Relaxed structures: La2GaScO6

Hydrostatic pressure was applied to La2GaScO6. The atoms and the lattice relaxed at each pressure.

La2GaScO6 (P4/mmm), at 5 GPa, relaxed in LDA (Quantum ESPRESSO):
{"group": "P4/mmm", "cell": {"a": 3.9, "c": 7.689}, "sites": [["Ga", "1a", 0, 0, 0], ["La", "2h", 0.5, 0.5, 0.2442], ["O", "2e", 0, 0.5, 0.5], ["O", "2f", 0, 0.5, 0], ["O", "2g", 0, 0, 0.2412], ["Sc", "1b", 0, 0, 0.5]]}

La2GaScO6 (P4/mmm), at 10 GPa, relaxed in LDA (Quantum ESPRESSO):
{"group": "P4/mmm", "cell": {"a": 3.872, "c": 7.636}, "sites": [["Ga", "1a", 0, 0, 0], ["La", "2h", 0.5, 0.5, 0.2445], ["O", "2e", 0, 0.5, 0.5], ["O", "2f", 0, 0.5, 0], ["O", "2g", 0, 0, 0.2413], ["Sc", "1b", 0, 0, 0.5]]}

La2GaScO6 (P4/mmm), at 20 GPa, relaxed in LDA (Quantum ESPRESSO):
{"group": "P4/mmm", "cell": {"a": 3.821, "c": 7.542}, "sites": [["Ga", "1a", 0, 0, 0], ["La", "2h", 0.5, 0.5, 0.2449], ["O", "2e", 0, 0.5, 0.5], ["O", "2f", 0, 0.5, 0], ["O", "2g", 0, 0, 0.2416], ["Sc", "1b", 0, 0, 0.5]]}
